Computed properties of CrCo2NiB4 (Pm)

This crystal was modelled from FeCo2NiB4 (Pm; itself made from FeB by substitution) by replacing Fe by Cr.

How was it computed?
The geometry is from PBEsol (VASP, 520 eV cutoff) under symmetry constraints. Single-point runs followed with r2SCAN (VASP). Values from the machine-learned potential MACE-MPA-0 follow a separate relaxation.

Computing times, on virtual CPUs of a shared Intel Xeon server
Method | k-points | One run
PBEsol (VASP) | 10×12×7 | 69 s on 4 CPUs
r2SCAN (VASP) | 10×12×7 | 7.5 min on 2 CPUs
MACE-MPA-0 | n/a | under 1 s on 1 CPU
One run is the wall time to compute the 8-atom cell from scratch, at fixed geometry with those k-points, plus any analysis of its bands, orbitals and charges, which differs between methods.

The properties listed below are for a state with no moment on Co, Cr or Ni. The density of states is a broadened average over interpolated bands, and can be 20% or more from the value at the Fermi level itself.

Where are the atoms?
The crystal is monoclinic, Pm (No. 6), with a = 3.980 Å, b = 2.979 Å, c = 5.255 Å, β = 91.5°. Its sites are B 1b (0.882, 1/2, 0.030), 1a (0.129, 0, 0.966), 1a (0.377, 0, 0.465), 1b (0.614, 1/2, 0.540); Cr 1a (0.870, 0, 0.320); Co 1b (0.378, 1/2, 0.178), 1a (0.627, 0, 0.825); Ni 1b (0.123, 1/2, 0.676).

What is known of its stability?
At 0 K, MACE-MPA-0 finds no imaginary vibration in a supercell of 64 atoms.

What does the calculation predict?
Property | PBEsol | MACE-MPA-0 | r2SCAN
Formation energy (eV/atom) | −0.419 | −0.310 | n/a
Volume per atom (Å³) | 7.79 | 7.99 | n/a
Bulk modulus (GPa) | n/a | 269 | n/a
Density of states at E_F (states/eV per atom) | 0.55 | n/a | 0.49

It has no band gap in PBEsol, and the states at the Fermi level are mainly Co d and Cr d.